Relaxed structures: Ti5Mn4Cu

Films of Ti5Mn4Cu were cut with (110) or (101) faces. Each has the bulk's composition, and bare surfaces. Indices refer to the conventional cell of the ordered crystal (P4/mmm). On the cubic axes of the simpler crystal in which Mn and Cu aren't told apart, (110) is of the type {110} and (101) is of the type {510}. The in-plane lattice was held at the bulk's, and all atoms relaxed.

Ti5Mn4Cu (P4/mmm), spin-polarized, relaxed in r2SCAN (doubtful):
{"group": "P4/mmm", "cell": {"a": 3.013, "c": 15.196}, "sites": [["Cu", "1d", 0.5, 0.5, 0.5], ["Mn", "2h", 0.5, 0.5, 0.1001], ["Mn", "2h", 0.5, 0.5, 0.3015], ["Ti", "1a", 0, 0, 0], ["Ti", "2g", 0, 0, 0.2044], ["Ti", "2g", 0, 0, 0.3938]]}

The (110) surface of Ti5Mn4Cu (P4/mmm), 8.4 Å film, spin-polarized, relaxed in r2SCAN (doubtful):
40
Lattice="15.1332 0 0 0 4.2582 0 0 0 19.2832" pbc="T T F"
Ti 0 2.129 6.207
Ti 3.09 2.129 6.225
Ti 5.999 2.129 6.249
Ti 9.134 2.129 6.249
Ti 12.044 2.129 6.225
Mn 1.528 0 6.491
Mn 4.575 0 6.529
Cu 7.567 0 6.536
Mn 10.558 0 6.529
Mn 13.605 0 6.491
Cu 7.567 2.129 8.271
Mn 1.52 2.129 8.446
Mn 4.557 2.129 8.439
Mn 10.576 2.129 8.439
Mn 13.613 2.129 8.446
Ti 0 0 8.606
Ti 3.046 0 8.6
Ti 6.08 0 8.628
Ti 9.053 0 8.628
Ti 12.088 0 8.6
Ti 0 2.129 10.677
Ti 3.046 2.129 10.683
Ti 6.08 2.129 10.655
Ti 9.053 2.129 10.655
Ti 12.088 2.129 10.683
Mn 1.52 0 10.838
Mn 4.557 0 10.844
Mn 10.576 0 10.844
Mn 13.613 0 10.838
Cu 7.567 0 11.012
Cu 7.567 2.129 12.747
Mn 1.528 2.129 12.792
Mn 4.575 2.129 12.754
Mn 10.558 2.129 12.754
Mn 13.605 2.129 12.792
Ti 5.999 0 13.034
Ti 9.134 0 13.034
Ti 0 0 13.077
Ti 3.09 0 13.058
Ti 12.044 0 13.058

The (101) surface of Ti5Mn4Cu (P4/mmm), 11.6 Å film, spin-polarized, relaxed in r2SCAN (doubtful):
40
Lattice="15.4299 0 0 0 3.011 0 0 0 24.0437" pbc="T T F"
Mn 1.403 1.505 6.153
Ti 9.076 0 6.581
Mn 4.303 1.505 6.733
Ti 11.914 0 7.02
Ti 14.845 0 7.462
Cu 7.005 1.505 7.524
Ti 2.458 0 8.117
Mn 10.152 1.505 8.16
Mn 13.079 1.505 8.675
Ti 5.259 0 8.809
Mn 0.571 1.505 9.246
Ti 8.34 0 9.298
Ti 11.299 0 9.897
Mn 3.558 1.505 9.928
Ti 14.232 0 10.427
Cu 6.539 1.505 10.594
Ti 1.802 0 11.051
Mn 9.537 1.505 11.12
Ti 4.665 0 11.686
Mn 12.494 1.505 11.747
Mn 15.403 1.505 12.296
Ti 7.803 0 12.358
Mn 2.931 1.505 12.923
Ti 10.665 0 12.993
Cu 5.928 1.505 13.45
Ti 13.665 0 13.617
Ti 1.168 0 14.146
Mn 8.91 1.505 14.116
Ti 4.127 0 14.746
Mn 11.896 1.505 14.798
Ti 7.208 0 15.235
Mn 14.818 1.505 15.369
Ti 10.01 0 15.927
Mn 2.316 1.505 15.884
Cu 5.462 1.505 16.52
Ti 13.052 0 16.582
Ti 0.554 0 17.024
Mn 8.164 1.505 17.311
Ti 3.392 0 17.463
Mn 11.064 1.505 17.891

The (101) surface of Ti5Mn4Cu (P4/mmm), 11.6 Å film, spin-polarized, relaxed in PBEsol:
40
Lattice="15.115 0 0 0 2.9619 0 0 0 24.0437" pbc="T T F"
Mn 1.4 1.481 6.524
Ti 8.99 0 6.698
Mn 4.129 1.481 7
Ti 11.828 0 7.22
Cu 6.963 1.481 7.59
Ti 14.654 0 7.733
Mn 9.965 1.481 8.187
Ti 2.381 0 8.326
Ti 5.188 0 8.824
Mn 12.807 1.481 8.777
Ti 8.24 0 9.41
Mn 0.583 1.481 9.362
Ti 11.098 0 10.032
Mn 3.549 1.481 9.993
Ti 13.959 0 10.584
Cu 6.399 1.481 10.609
Mn 9.281 1.481 11.105
Ti 1.704 0 11.16
Ti 4.498 0 11.714
Mn 12.21 1.481 11.736
Ti 7.715 0 12.33
Mn 0.003 1.481 12.308
Ti 10.509 0 12.884
Mn 2.932 1.481 12.939
Cu 5.814 1.481 13.435
Ti 13.369 0 13.46
Ti 1.115 0 14.011
Mn 8.664 1.481 14.051
Ti 3.973 0 14.634
Mn 11.63 1.481 14.682
Ti 7.025 0 15.22
Mn 14.521 1.481 15.267
Ti 9.832 0 15.718
Mn 2.248 1.481 15.856
Ti 12.674 0 16.311
Cu 5.25 1.481 16.454
Ti 0.385 0 16.824
Mn 8.084 1.481 17.043
Ti 3.223 0 17.346
Mn 10.813 1.481 17.52
